Relaxed structures: InGaB2N4

A uniaxial stress strained InGaB2N4 along [001]. Positive strain is tensile. The atoms and the rest of the lattice relaxed, so that the only stress is the imposed one.

InGaB2N4 (I-42m), -1.6% uniaxial strain along [001], relaxed in r2SCAN (VASP):
{"group": "I-42m", "cell": {"a": 4.109, "c": 8.693}, "sites": [["B", "4d", 0, 0.5, 0.25], ["Ga", "2b", 0, 0, 0.5], ["In", "2a", 0, 0, 0], ["N", "8i", 0.2345, 0.2345, 0.3432]]}

InGaB2N4 (I-42m), -1.6% uniaxial strain along [001], relaxed in PBEsol (Quantum ESPRESSO):
{"group": "I-42m", "cell": {"a": 4.089, "c": 8.678}, "sites": [["B", "4d", 0, 0.5, 0.25], ["Ga", "2b", 0, 0, 0.5], ["In", "2a", 0, 0, 0], ["N", "8i", 0.235, 0.235, 0.3426]]}

InGaB2N4 (I-42m), -0.8% uniaxial strain along [001], relaxed in r2SCAN (VASP):
{"group": "I-42m", "cell": {"a": 4.098, "c": 8.764}, "sites": [["B", "4d", 0, 0.5, 0.25], ["Ga", "2b", 0, 0, 0.5], ["In", "2a", 0, 0, 0], ["N", "8i", 0.2347, 0.2347, 0.3432]]}

InGaB2N4 (I-42m), -0.8% uniaxial strain along [001], relaxed in PBEsol (Quantum ESPRESSO):
{"group": "I-42m", "cell": {"a": 4.078, "c": 8.748}, "sites": [["B", "4d", 0, 0.5, 0.25], ["Ga", "2b", 0, 0, 0.5], ["In", "2a", 0, 0, 0], ["N", "8i", 0.2352, 0.2352, 0.3426]]}

InGaB2N4 (I-42m), +0.8% uniaxial strain along [001], relaxed in r2SCAN (VASP):
{"group": "I-42m", "cell": {"a": 4.077, "c": 8.905}, "sites": [["B", "4d", 0, 0.5, 0.25], ["Ga", "2b", 0, 0, 0.5], ["In", "2a", 0, 0, 0], ["N", "8i", 0.235, 0.235, 0.3433]]}

InGaB2N4 (I-42m), +0.8% uniaxial strain along [001], relaxed in PBEsol (Quantum ESPRESSO):
{"group": "I-42m", "cell": {"a": 4.057, "c": 8.889}, "sites": [["B", "4d", 0, 0.5, 0.25], ["Ga", "2b", 0, 0, 0.5], ["In", "2a", 0, 0, 0], ["N", "8i", 0.2355, 0.2355, 0.3427]]}

InGaB2N4 (I-42m), +1.6% uniaxial strain along [001], relaxed in r2SCAN (VASP):
{"group": "I-42m", "cell": {"a": 4.068, "c": 8.976}, "sites": [["B", "4d", 0, 0.5, 0.25], ["Ga", "2b", 0, 0, 0.5], ["In", "2a", 0, 0, 0], ["N", "8i", 0.2352, 0.2352, 0.3433]]}

InGaB2N4 (I-42m), +1.6% uniaxial strain along [001], relaxed in PBEsol (Quantum ESPRESSO):
{"group": "I-42m", "cell": {"a": 4.047, "c": 8.96}, "sites": [["B", "4d", 0, 0.5, 0.25], ["Ga", "2b", 0, 0, 0.5], ["In", "2a", 0, 0, 0], ["N", "8i", 0.2357, 0.2357, 0.3427]]}

InGaB2N4 (I-42m), +1.6% uniaxial strain along [001], other dimensions held, relaxed in r2SCAN (VASP):
{"group": "I-42m", "cell": {"a": 4.088, "c": 8.976}, "sites": [["B", "4d", 0, 0.5, 0.25], ["Ga", "2b", 0, 0, 0.5], ["In", "2a", 0, 0, 0], ["N", "8i", 0.2353, 0.2353, 0.3434]]}

InGaB2N4 (I-42m), +1.6% uniaxial strain along [001], other dimensions held, relaxed in PBEsol (Quantum ESPRESSO):
{"group": "I-42m", "cell": {"a": 4.067, "c": 8.96}, "sites": [["B", "4d", 0, 0.5, 0.25], ["Ga", "2b", 0, 0, 0.5], ["In", "2a", 0, 0, 0], ["N", "8i", 0.2357, 0.2357, 0.3428]]}
